Orthorhombic LiCa2Mg3Au6 from first principles

LiCa2Mg3Au6 was derived from CaMgAu2 (P4/mmm) by replacing 33.3% of the Ca by Li in an ordered pattern.

r2SCAN: meta-GGA DFT (our DFT code), gave the structure
HSE06: hybrid DFT (our DFT code), relaxed for itself
PBEsol: plane-wave DFT (our DFT code), relaxed for itself
MACE-MPA-0: machine-learned potential, relaxed for itself

Computing times, on virtual CPUs of a shared AMD EPYC server
Method | k-points | One run
r2SCAN (our DFT code) | 7×5×7 | 1.7 min on 1 CPU
PBEsol (our DFT code) | 7×5×7 | 67 s on 1 CPU
SCAN (VASP) | 7×5×7 | not given
OFR2 (VASP) | 7×5×7 | not given
HSE06 (our DFT code) | 7×5×7 | 48 s on 12 CPUs
HSE03 (our DFT code) | 7×5×7 | 47 s on 12 CPUs
MACE-MPA-0 | n/a | under 1 s on 1 CPU
One run is the wall time to compute the 12-atom cell from scratch, at fixed geometry with those k-points, plus any analysis of its bands, orbitals and charges, which differs between methods.

HSE06 tends to make a metal's bands too wide and its moments too large, so a GGA is often nearer to measurement. The density of states is a broadened average over interpolated bands, and can be 20% or more from the value at the Fermi level itself.

The crystal is orthorhombic (Cmmm). Its primitive cell in fractional coordinates:
a, b, c = 4.777, 6.876, 7.498 Å; α, β, γ = 90°, 108.58°, 90°
Mg 0 0.5 0
Mg 0.3269 0.5 0.6538
Mg 0.6731 0.5 0.3462
Li 0 0 0
Ca 0.3402 0 0.6804
Ca 0.6598 0 0.3196
Au 0.5 0.7142 0
Au 0.8396 0.7263 0.6791
Au 0.1604 0.7263 0.3209
Au 0.5 0.2858 0
Au 0.8396 0.2737 0.6791
Au 0.1604 0.2737 0.3209

Property | Method and value
Formation energy (eV/atom) | r2SCAN gives −0.645, HSE06 gives −0.593, PBEsol gives −0.610, MACE-MPA-0 gives −0.639
Volume per atom (Å³) | r2SCAN gives 19.45, HSE06 gives 19.83, PBEsol gives 19.03, MACE-MPA-0 gives 20.02
Bulk modulus (GPa) | PBEsol gives 68, MACE-MPA-0 gives 59
Density of states within 0.4 eV of E_F (states/eV per atom) | r2SCAN gives 0.33, HSE06 gives 0.30, PBEsol gives 0.34

It has no band gap in r2SCAN. It has none in HSE06 or HSE03 either. Local-orbital PBEsol in the program CP2K has no result, as its relaxation didn't settle in 14 steps.

At 0 K, r2SCAN finds it unstable, with imaginary vibration at the zone centre (down to 33i cm⁻¹).